Relaxed structures: YGa2

Biaxial strain was applied to YGa2 in the (11-20) plane. Positive strain is tensile. The atoms and the rest of the lattice relaxed, so that the only stress is the imposed one.

YGa2 (P6/mmm), -0.75% biaxial strain in the (11-20) plane, relaxed in PBEsol:
{"group": "Cmmm", "cell": {"a": 4.177, "b": 7.151, "c": 4.016}, "sites": [["Ga", "4j", 0, 0.3327, 0.5], ["Y", "2a", 0, 0, 0]]}

YGa2 (P6/mmm), -1.5% biaxial strain in the (11-20) plane, relaxed in PBEsol:
{"group": "Cmmm", "cell": {"a": 4.195, "b": 7.097, "c": 3.985}, "sites": [["Ga", "4j", 0, 0.3321, 0.5], ["Y", "2a", 0, 0, 0]]}

YGa2 (P6/mmm), -2.25% biaxial strain in the (11-20) plane, relaxed in PBEsol:
{"group": "Cmmm", "cell": {"a": 4.213, "b": 7.043, "c": 3.955}, "sites": [["Ga", "4j", 0, 0.3315, 0.5], ["Y", "2a", 0, 0, 0]]}

YGa2 (P6/mmm), -2.25% biaxial strain in the (11-20) plane, other dimensions held, relaxed in PBEsol:
{"group": "Cmmm", "cell": {"a": 4.16, "b": 7.043, "c": 3.955}, "sites": [["Ga", "4j", 0, 0.3322, 0.5], ["Y", "2a", 0, 0, 0]]}
